Relaxed structures: Ti3Ir2NiAl3

In Ti3Ir2NiAl3, every Al atom was replaced by Si, Zn or Ga. Each began in the structure of Ti3Ir2NiAl3, and the atoms and the lattice relaxed within its symmetry.

Ti3Ir2NiAl3 (P-62m), relaxed in optPBE-vdW (VASP):
{"group": "P-62m", "cell": {"a": 7.158, "c": 3.051}, "sites": [["Al", "3g", 0, 0.2643, 0.5], ["Ir", "2d", "1/3", "2/3", 0.5], ["Ni", "1a", 0, 0, 0], ["Ti", "3f", 0, 0.61, 0]]}

Ti3Ir2NiSi3 (P-62m), relaxed in optPBE-vdW (VASP):
{"group": "P-62m", "cell": {"a": 7.092, "c": 2.942}, "sites": [["Ir", "2d", "1/3", "2/3", 0.5], ["Ni", "1a", 0, 0, 0], ["Si", "3g", 0, 0.2825, 0.5], ["Ti", "3f", 0, 0.6366, 0]]}

Ti3Ir2NiZn3 (P-62m), relaxed in PBEsol (our DFT code):
{"group": "P-62m", "cell": {"a": 7.12, "c": 2.896}, "sites": [["Ir", "2d", "1/3", "2/3", 0.5], ["Ni", "1a", 0, 0, 0], ["Ti", "3f", 0, 0.6135, 0], ["Zn", "3g", 0, 0.2724, 0.5]]}

Ti3Ir2NiZn3 (P-62m), relaxed in optPBE-vdW (VASP):
{"group": "P-62m", "cell": {"a": 7.212, "c": 2.968}, "sites": [["Ir", "2d", "1/3", "2/3", 0.5], ["Ni", "1a", 0, 0, 0], ["Ti", "3f", 0, 0.6102, 0], ["Zn", "3g", 0, 0.2701, 0.5]]}

Ti3Ir2NiZn3 (P-62m), relaxed in r2SCAN+rVV10 (VASP):
{"group": "P-62m", "cell": {"a": 7.139, "c": 2.921}, "sites": [["Ir", "2d", "1/3", "2/3", 0.5], ["Ni", "1a", 0, 0, 0], ["Ti", "3f", 0, 0.6119, 0], ["Zn", "3g", 0, 0.2706, 0.5]]}

Ti3Ir2NiGa3 (P-62m), relaxed in optPBE-vdW (VASP):
{"group": "P-62m", "cell": {"a": 7.166, "c": 3.027}, "sites": [["Ga", "3g", 0, 0.2702, 0.5], ["Ir", "2d", "1/3", "2/3", 0.5], ["Ni", "1a", 0, 0, 0], ["Ti", "3f", 0, 0.615, 0]]}

Ti3Ir2NiZn3 (P-62m), held on the lattice of Ti3Ir2NiAl3, relaxed in r2SCAN (our DFT code):
{"group": "P-62m", "cell": {"a": 7.111, "c": 3.021}, "sites": [["Ir", "2d", "1/3", "2/3", 0.5], ["Ni", "1a", 0, 0, 0], ["Ti", "3f", 0, 0.607, 0], ["Zn", "3g", 0, 0.2657, 0.5]]}

Ti3Ir2NiZn3 (P-62m), held on the lattice of Ti3Ir2NiAl3, relaxed in PBEsol (our DFT code):
{"group": "P-62m", "cell": {"a": 7.096, "c": 2.993}, "sites": [["Ir", "2d", "1/3", "2/3", 0.5], ["Ni", "1a", 0, 0, 0], ["Ti", "3f", 0, 0.6089, 0], ["Zn", "3g", 0, 0.2679, 0.5]]}

Ti3Ir2NiZn3 (P-62m), held on the lattice of Ti3Ir2NiAl3, relaxed in optPBE-vdW (VASP):
{"group": "P-62m", "cell": {"a": 7.158, "c": 3.051}, "sites": [["Ir", "2d", "1/3", "2/3", 0.5], ["Ni", "1a", 0, 0, 0], ["Ti", "3f", 0, 0.6073, 0], ["Zn", "3g", 0, 0.2663, 0.5]]}

Ti3Ir2NiZn3 (P-62m), held on the lattice of Ti3Ir2NiAl3, relaxed in r2SCAN+rVV10 (VASP):
{"group": "P-62m", "cell": {"a": 7.101, "c": 3.017}, "sites": [["Ir", "2d", "1/3", "2/3", 0.5], ["Ni", "1a", 0, 0, 0], ["Ti", "3f", 0, 0.6073, 0], ["Zn", "3g", 0, 0.2654, 0.5]]}
